Relaxed structures: HgZnF4

The outermost plane of F on both faces of a (100) film of HgZnF4 was replaced by H, Cl or Br. The film has 18 atoms in its cell. They relaxed, at the in-plane lattice that an earlier step gave it.

A (100) film of HgZnF4, about 10 Å thick ({110} on the underlying tetragonal axes), relaxed in LDA (Quantum ESPRESSO):
18
Lattice="7.0669 0 0 0 3.2671 0 0 0 22.4876" pbc="T T F"
F 0 0 6.549
Zn 0 1.634 7.602
F 2.05 1.634 7.559
F 5.017 1.634 7.559
Hg 3.533 0 7.765
F 0 0 8.991
F 3.533 0 10.006
Hg 0 0 11.244
F 1.599 1.634 11.244
Zn 3.533 1.634 11.244
F 5.467 1.634 11.244
F 3.533 0 12.482
F 0 0 13.497
Hg 3.533 0 14.723
Zn 0 1.634 14.886
F 2.05 1.634 14.929
F 5.017 1.634 14.929
F 0 0 15.938

A (100) film of HgZnF4, about 10 Å thick ({110} on the underlying tetragonal axes), with H for the outermost F, relaxed in LDA (Quantum ESPRESSO):
18
Lattice="7.0669 0 0 0 3.2671 0 0 0 22.3868" pbc="T T F"
H 0 0 6.729
F 2.045 1.634 7.365
F 5.022 1.634 7.365
Zn 0 1.634 7.492
Hg 3.533 0 7.723
F 0 0 8.97
F 3.533 0 9.94
Hg 0 0 11.193
F 1.624 1.634 11.193
Zn 3.533 1.634 11.193
F 5.442 1.634 11.193
F 3.533 0 12.447
F 0 0 13.417
Hg 3.533 0 14.664
Zn 0 1.634 14.895
F 2.045 1.634 15.022
F 5.022 1.634 15.022
H 0 0 15.658

A (100) film of HgZnF4, about 10 Å thick ({110} on the underlying tetragonal axes), with Cl for the outermost F, relaxed in LDA (Quantum ESPRESSO):
18
Lattice="7.0669 0 0 0 3.2671 0 0 0 22.3868" pbc="T T F"
Cl 0 0 5.966
Zn 0 1.634 7.566
Hg 3.533 0 7.717
F 2.052 1.634 7.673
F 5.015 1.634 7.673
F 0 0 8.876
F 3.533 0 9.977
Hg 0 0 11.193
F 1.57 1.634 11.193
Zn 3.533 1.634 11.193
F 5.497 1.634 11.193
F 3.533 0 12.41
F 0 0 13.511
Hg 3.533 0 14.67
F 2.052 1.634 14.714
F 5.015 1.634 14.714
Zn 0 1.634 14.821
Cl 0 0 16.42

A (100) film of HgZnF4, about 10 Å thick ({110} on the underlying tetragonal axes), with Br for the outermost F, relaxed in LDA (Quantum ESPRESSO):
18
Lattice="7.0669 0 0 0 3.2671 0 0 0 22.3868" pbc="T T F"
Br 0 0 5.723
Zn 0 1.634 7.578
Hg 3.533 0 7.712
F 2.023 1.634 7.662
F 5.044 1.634 7.662
F 0 0 8.814
F 3.533 0 9.976
Hg 0 0 11.193
F 1.562 1.634 11.193
Zn 3.533 1.634 11.193
F 5.505 1.634 11.193
F 3.533 0 12.411
F 0 0 13.573
Hg 3.533 0 14.675
F 2.023 1.634 14.725
F 5.044 1.634 14.725
Zn 0 1.634 14.809
Br 0 0 16.664
